Relaxed structures: WRuO4

Biaxial strain was applied to WRuO4 in the (100) plane. Positive strain is tensile. Indices refer to the conventional cell of the ordered crystal (Cmmm). On the tetragonal axes of the simpler crystal in which Ru and W aren't told apart, (100) is of the type {110}. The atoms and the rest of the lattice relaxed, so that the only stress is the imposed one.

WRuO4 (Cmmm), -0.75% biaxial strain in the (100) plane, relaxed in PBEsol (GPAW):
{"group": "Cmmm", "cell": {"a": 6.775, "b": 6.779, "c": 2.759}, "sites": [["O", "4g", 0.2159, 0.5, 0], ["O", "4j", 0, 0.21, 0.5], ["Ru", "2c", 0, 0.5, 0.5], ["W", "2a", 0, 0, 0]]}

WRuO4 (Cmmm), -1.5% biaxial strain in the (100) plane, relaxed in PBEsol (GPAW):
{"group": "Cmmm", "cell": {"a": 6.728, "b": 6.793, "c": 2.739}, "sites": [["O", "4h", 0.211, 0, 0.5], ["O", "4i", 0, 0.2835, 0], ["Ru", "2c", 0, 0.5, 0.5], ["W", "2a", 0, 0, 0]]}

WRuO4 (Cmmm), -2.25% biaxial strain in the (100) plane, relaxed in PBEsol (GPAW):
{"group": "Cmmm", "cell": {"a": 6.677, "b": 6.812, "c": 2.718}, "sites": [["O", "4h", 0.212, 0, 0.5], ["O", "4i", 0, 0.283, 0], ["Ru", "2c", 0, 0.5, 0.5], ["W", "2a", 0, 0, 0]]}

WRuO4 (Cmmm), -2.25% biaxial strain in the (100) plane, other dimensions held, relaxed in PBEsol (GPAW):
{"group": "Cmmm", "cell": {"a": 6.677, "b": 6.756, "c": 2.718}, "sites": [["O", "4h", 0.212, 0, 0.5], ["O", "4i", 0, 0.2836, 0], ["Ru", "2c", 0, 0.5, 0.5], ["W", "2a", 0, 0, 0]]}
